Crystal record: ScInC (R-3m)

This crystal was derived from ScInO (R-3m) by replacing O by C.

We optimised the atoms and lattice with plane-wave r2SCAN, keeping the symmetry. For comparison we relaxed it with PBEsol.

Computing times, on virtual CPUs of a shared AMD EPYC server
Method | k-points | One run
r2SCAN | 13×13×13 | 1.8 min on 1 CPU
PBEsol | 13×13×13 | 64 s on 1 CPU
r2SCAN (second run) | 13×13×13 | 68 s on 1 CPU
One run is the wall time to compute the 6-atom cell from scratch, at fixed geometry with those k-points, plus any analysis of its bands, orbitals and charges, which differs between methods.

An atom moved by 1.1 Å as the cell relaxed, so its bonds may not be those that it was built with. The formation energy's elemental references include diamond-cubic C. The plasma energy is the unscreened one, from the bands' slopes on the Fermi surface, which was sampled on a fine grid of its own, and not on the k-mesh. It is not the plasmon's energy, which is shifted by transitions between bands. Among metals that have been measured, Drude fits to optical data mostly come within 10% of such values for simple and noble metals. They are up to about 40% lower for transition metals and their compounds, and lower still for strongly correlated ones. The mean over directions is a root mean square. The product ρλ of resistivity and mean free path follows from the Fermi surface alone, which was sampled on a fine grid of its own, and not on the k-mesh. It assumes one mean free path λ for all electrons, and gives neither ρ nor λ by itself. The smaller it is, the less resistivity a thin film's or wire's surfaces add. As a guide to real films it is rough: among metals that have been measured, fits to resistivity against thickness match it for some, and are larger for most, at times tenfold. The mean over directions is a harmonic one.

The crystal is trigonal (R-3m). Its primitive cell in JSON:
{"lattice_angstrom": [[3.5807, 0.0, 0.0], [-1.7903, -3.101, 0.0], [0.0, 2.0673, -9.1731]], "species": ["C", "C", "Sc", "Sc", "In", "In"], "fractional": [[0.7641, 0.5283, 0.2924], [0.2359, 0.4717, 0.7076], [0.8744, 0.7488, 0.6232], [0.1256, 0.2512, 0.3768], [0.623, 0.2459, 0.8689], [0.377, 0.7541, 0.1311]]}

Method | Formation energy (eV/atom) | Volume per atom (Å³) | Drude plasma energy (mean over directions), in eV | Resistivity times mean free path, ρλ (mean over directions), in 10⁻¹⁶ Ω m²
r2SCAN | 0.006 | 16.98 | 4.17 | 18.7
PBEsol | 0.099 | 16.51 | 4.01 | 18.5

It has no band gap in r2SCAN. The hybrid HISS in a DFT program has no result, as it relaxes the crystal to another structure. The hybrid HSE06 in a DFT program has no result, as it relaxes the crystal to another structure.

At 0 K, PBEsol finds an imaginary vibration in a supercell of 384 atoms, which may only come from too few k-points.